Relaxed structures: Ir4Cu

In Ir4Cu, one Cu atom in 8 was replaced by Ag or Au. All runs used one cell of 40 atoms, in which the atoms and the lattice relaxed.

Ag substituting for Cu in Ir4Cu (I4/m), 1 in 8, relaxed in r2SCAN:
{"group": "I4/m", "cell": {"a": 8.52, "c": 15.285}, "sites": [["Ag", "2a", 0, 0, 0], ["Cu", "2b", 0, 0, 0.5], ["Cu", "4e", 0, 0, 0.2492], ["Cu", "8g", 0, 0.5, 0.1253], ["Ir", "8h", 0.0995, 0.6963, 0], ["Ir", "8h", 0.1, 0.7046, 0.5], ["Ir", "16i", 0.0985, 0.2023, 0.3747], ["Ir", "16i", 0.0988, 0.7028, 0.2496], ["Ir", "16i", 0.1012, 0.2056, 0.1262]]}

Ag substituting for Cu in Ir4Cu (I4/m), 1 in 8, relaxed in PBEsol:
{"group": "I4/m", "cell": {"a": 8.489, "c": 15.216}, "sites": [["Ag", "2a", 0, 0, 0], ["Cu", "2b", 0, 0, 0.5], ["Cu", "4e", 0, 0, 0.2492], ["Cu", "8g", 0, 0.5, 0.1253], ["Ir", "8h", 0.0996, 0.6966, 0], ["Ir", "8h", 0.1001, 0.7045, 0.5], ["Ir", "16i", 0.0985, 0.2023, 0.3748], ["Ir", "16i", 0.099, 0.7029, 0.2497], ["Ir", "16i", 0.1012, 0.2054, 0.1261]]}

Au substituting for Cu in Ir4Cu (I4/m), 1 in 8, relaxed in r2SCAN:
{"group": "I4/m", "cell": {"a": 8.524, "c": 15.292}, "sites": [["Au", "2a", 0, 0, 0], ["Cu", "2b", 0, 0, 0.5], ["Cu", "4e", 0, 0, 0.2495], ["Cu", "8g", 0, 0.5, 0.1255], ["Ir", "8h", 0.0995, 0.6952, 0], ["Ir", "8h", 0.0996, 0.705, 0.5], ["Ir", "16i", 0.0984, 0.2022, 0.3748], ["Ir", "16i", 0.0991, 0.7028, 0.2497], ["Ir", "16i", 0.1014, 0.2056, 0.1264]]}

Au substituting for Cu in Ir4Cu (I4/m), 1 in 8, relaxed in PBEsol:
{"group": "I4/m", "cell": {"a": 8.493, "c": 15.223}, "sites": [["Au", "2a", 0, 0, 0], ["Cu", "2b", 0, 0, 0.5], ["Cu", "4e", 0, 0, 0.2495], ["Cu", "8g", 0, 0.5, 0.1254], ["Ir", "8h", 0.0997, 0.6955, 0], ["Ir", "8h", 0.0999, 0.7049, 0.5], ["Ir", "16i", 0.0984, 0.2022, 0.3748], ["Ir", "16i", 0.0992, 0.7029, 0.2498], ["Ir", "16i", 0.1015, 0.2054, 0.1263]]}
